Monoclinic Li4SO3H4 from first principles

This crystal was built from LiOH (Ama2) by replacing 25% of the O by S in an ordered pattern.

How was it computed?
Structure relaxed by HSE06 in the program VASP. Also run on that structure: RPA@r2SCAN (VASP). Relaxed separately: r2SCAN (VASP).

Computing times, on virtual CPUs of a shared Intel Xeon server
Method | k-points | One run
HSE06 (VASP) | 4×4×3 | 4 min on 6 CPUs
r2SCAN (VASP) | 6×6×5 | 3.7 min on 1 CPU
revM06 (VASP) | 3×3×3 | 64 s on 4 CPUs
RPA@r2SCAN (VASP) | n/a | 27 min on 16 CPUs
One run is the wall time to compute the 12-atom cell from scratch, at fixed geometry with those k-points, plus any analysis of its bands, orbitals and charges, which differs between methods. Semilocal runs correct the energies, forces and stresses of HSE06 (VASP) for a coarse k-mesh, and a single run's time leaves them out. The RPA's time for a cell covers about twenty starts of its program, on the primitive cell and several k-meshes, which count as one run.

The formation energy's elemental references include the S8 molecule. The RPA's numerical error is about 5 meV per atom in a crystal with a clear gap and 15 in one without, or at times three times that, so it doesn't resolve smaller differences. The HSE06 k-mesh is coarse, which can put its gap about 0.05 eV off.

Where are the atoms?
The crystal is monoclinic (Pm). Its primitive cell in extended XYZ format, in Å:
12
Lattice="0 0.2684 4.6977 0 -4.6604 -0.2668 5.2578 0 0" pbc="T T T"
H 1.314 -4.453 2.018
H 1.314 -1.753 4.248
H 3.943 -0.092 1.718
H 3.943 -2.632 4.347
Li 5.198 0.132 4.538
Li 5.169 -1.987 2.412
Li 2.689 0.132 4.538
Li 2.718 -1.987 2.412
S 1.314 -3.46 1.115
O 1.314 -1.023 3.612
O 3.943 -0.938 1.247
O 3.943 -3.124 3.513

What does the calculation predict?
Property | Method and value
Band gap (eV) | HSE06 gives 5.18, r2SCAN gives 4.33
Formation energy (eV/atom) | HSE06 gives −1.387, r2SCAN gives −1.442, RPA@r2SCAN gives −1.445
Volume per atom (Å³) | HSE06 gives 9.56, r2SCAN gives 9.45
Harmonic-mean electron mass (m_e) | r2SCAN gives 0.535

In HSE06 the gap is direct in this ordered cell; the valence edge is mainly S p and O p. revM06 typically makes a semiconductor's gap 1.3 eV too wide. The hybrid revM06 in the program VASP disagrees on the band gap, giving 6.57 eV.

What is known of its stability?
At 0 K, PBEsol in the program VASP finds it unstable, with imaginary vibration at the zone centre (down to 113i cm⁻¹).